Relaxed structures: CdHg2Te3

One point defect at a time was put into CdHg2Te3: Cd vacancy; Hg vacancy (site 3 of 3); Hg interstitial. The perfect cell has 24 atoms. Its lattice was held, and the atoms relaxed.

A neutral Cd vacancy in CdHg2Te3 (Pmm2), 24-atom cell, relaxed in r2SCAN:
23
Lattice="-4.6479 0 -6.5562 4.6479 0 -6.5562 0 -13.9516 0" pbc="T T T"
Cd -2.324 -4.665 -9.699
Te 0.15 -4.646 -8.316
Te 0.003 -9.246 -8.179
Te 0.011 -0.042 -8.179
Hg 0.007 -11.615 -6.589
Hg -4.52 -2.454 -6.558
Hg -0.128 -2.454 -6.558
Hg -4.513 -6.825 -6.535
Hg -0.135 -6.825 -6.535
Te 2.324 -2.38 -4.951
Te -2.324 -11.625 -4.897
Te 2.324 -11.638 -4.892
Te 2.324 -6.933 -4.942
Te -2.324 -6.736 -4.762
Te -2.324 -2.571 -4.781
Hg -2.324 -0.131 -3.403
Cd -2.324 -9.192 -3.336
Cd 2.324 -9.248 -3.291
Hg 2.324 -0.087 -3.291
Te -0.15 -4.646 -1.76
Te -0.003 -9.246 -1.623
Te -0.011 -0.042 -1.623
Hg -0.007 -11.615 -0.032

A neutral Cd vacancy in CdHg2Te3 (Pmm2), 24-atom cell, relaxed in PBEsol:
23
Lattice="-4.6045 0 -6.4886 4.6045 0 -6.4886 0 -13.8167 0" pbc="T T T"
Cd -2.302 -4.618 -9.587
Te 0.175 -4.602 -8.258
Te 0.003 -9.151 -8.096
Te 0.009 -0.049 -8.09
Hg -0.001 -11.503 -6.516
Hg -4.477 -6.76 -6.473
Hg -0.128 -6.76 -6.473
Hg -4.483 -2.437 -6.486
Hg -0.122 -2.437 -6.486
Te 2.302 -6.855 -4.897
Te 2.302 -2.362 -4.9
Te -2.302 -11.518 -4.834
Te 2.302 -11.523 -4.844
Te -2.302 -6.622 -4.704
Te -2.302 -2.593 -4.716
Hg -2.302 -0.153 -3.353
Cd 2.302 -9.153 -3.261
Cd -2.302 -9.08 -3.312
Hg 2.302 -0.079 -3.257
Te -0.175 -4.602 -1.769
Te -0.003 -9.151 -1.608
Te -0.009 -0.049 -1.601
Hg 0.001 -11.503 -0.027

A neutral Hg vacancy (site 3 of 3) in CdHg2Te3 (Pmm2), 24-atom cell, relaxed in r2SCAN:
{"group": "Amm2", "cell": {"a": 13.952, "b": 9.296, "c": 13.112}, "sites": [["Cd", "8f", 0.3398, 0.2424, 0.749], ["Hg", "2b", 0.5, 0, 0.9756], ["Hg", "4c", 0.1722, 0, 0.0015], ["Hg", "4c", 0.1781, 0, 0.5111], ["Hg", "4d", 0, 0.25, 0.2526], ["Te", "2a", 0, 0, 0.1233], ["Te", "2a", 0, 0, 0.6236], ["Te", "4c", 0.3389, 0, 0.1251], ["Te", "4c", 0.3509, 0, 0.6181], ["Te", "4e", 0.5, 0.2312, 0.3824], ["Te", "8f", 0.1692, 0.2481, 0.3748]]}

A neutral Hg vacancy (site 3 of 3) in CdHg2Te3 (Pmm2), 24-atom cell, relaxed in PBEsol:
{"group": "Amm2", "cell": {"a": 13.817, "b": 9.209, "c": 12.977}, "sites": [["Cd", "8f", 0.341, 0.2407, 0.7491], ["Hg", "2b", 0.5, 0, 0.9797], ["Hg", "4c", 0.172, 0, 0.0014], ["Hg", "4c", 0.179, 0, 0.5099], ["Hg", "4d", 0, 0.2493, 0.7521], ["Te", "2a", 0, 0, 0.1234], ["Te", "2a", 0, 0, 0.6223], ["Te", "4c", 0.3388, 0, 0.1262], ["Te", "4c", 0.3544, 0, 0.6158], ["Te", "4e", 0.5, 0.2297, 0.3848], ["Te", "8f", 0.1698, 0.2484, 0.3743]]}

A neutral Hg interstitial in CdHg2Te3 (Pmm2), 24-atom cell, relaxed in r2SCAN:
25
Lattice="-4.6479 0 -6.5562 4.6479 0 -6.5562 0 -13.9516 0" pbc="T T T"
Hg 2.362 -13.879 -9.751
Hg 2.366 -6.903 -8.253
Te -0.001 -13.879 -8.237
Te -0.024 -9.326 -8.221
Te -0.024 -4.48 -8.221
Hg -4.47 -6.903 -6.662
Hg -4.572 -11.616 -6.563
Hg 0.029 -11.608 -6.571
Hg -0.032 -6.903 -6.553
Hg -4.572 -2.19 -6.563
Hg 0.029 -2.198 -6.571
Te 2.373 -11.567 -4.989
Te -2.293 -6.903 -4.968
Te 2.373 -2.239 -4.989
Te -2.274 -11.624 -4.926
Te 2.397 -6.903 -4.879
Te -2.274 -2.182 -4.926
Hg 2.364 -13.879 -3.373
Cd -2.299 -9.359 -3.3
Cd 2.369 -9.271 -3.343
Cd 2.369 -4.535 -3.343
Cd -2.299 -4.447 -3.3
Te 0.083 -13.879 -1.685
Te 0.099 -9.352 -1.69
Te 0.099 -4.454 -1.69
